Monoclinic Ba2SbSnAs from first principles

This crystal was built from Ba2SbSnP (P21/m) by replacing P by As.

How was it computed?
The geometry is from r2SCAN (VASP, 520 eV cutoff) under symmetry constraints. Single-point runs followed with the hybrid r2SCAN0 (VASP). Values from PBEsol (VASP) and the machine-learned potential SevenNet-0 follow a separate relaxation.

Computing times, on virtual CPUs of a shared Intel Xeon server
Method | k-points | One run
r2SCAN (VASP) | 3×5×2 | not given
r2SCAN (GPAW) | 3×5×2 | 4.4 min on 6 CPUs
PBEsol (VASP) | 3×5×2 | not given
r2SCAN0 (VASP) | 2×3×1 | not given
SevenNet-0 | n/a | under 1 s on 1 CPU
One run is the wall time to compute the 10-atom cell from scratch, at fixed geometry with those k-points, plus any analysis of its bands, orbitals and charges, which differs between methods.

The r2SCAN0 k-mesh misses a band edge, which was reached by a step of 0.54 eV along the r2SCAN bands. Spin-orbit coupling is left out of the properties listed below, though the crystal holds Sb. r2SCAN0 is a global hybrid on r2SCAN. r2SCAN0 typically makes a semiconductor's gap 0.7 eV too wide.

Where are the atoms?
data_Ba2SbSnAs
_symmetry_space_group_name_H-M 'P21/m'
_symmetry_Int_Tables_number 11
_cell_length_a 7.621
_cell_length_b 4.668
_cell_length_c 11.599
_cell_angle_alpha 90
_cell_angle_beta 108.22
_cell_angle_gamma 90
loop_
_atom_site_label
_atom_site_fract_x
_atom_site_fract_y
_atom_site_fract_z
As1 0.0165 0.25 0.1817
Sn1 0.6868 0.25 0.2197
Sb1 0.3276 0.25 0.63
Ba1 0.1714 0.75 0.3841
Ba2 0.2339 0.25 0.9932

What is known of its stability?
At 0 K, SevenNet-0 finds no imaginary vibration in a supercell of 40 atoms.

What does the calculation predict?
Method | Band gap (eV) | Formation energy (eV/atom) | Volume per atom (Å³) | Bulk modulus (GPa)
r2SCAN | 0.05 | −1.004 | 39.19 | n/a
r2SCAN0 | 0.98 | n/a | n/a | n/a
PBEsol | 0.00 | −0.827 | 37.51 | n/a
SevenNet-0 | n/a | −0.887 | 40.24 | 23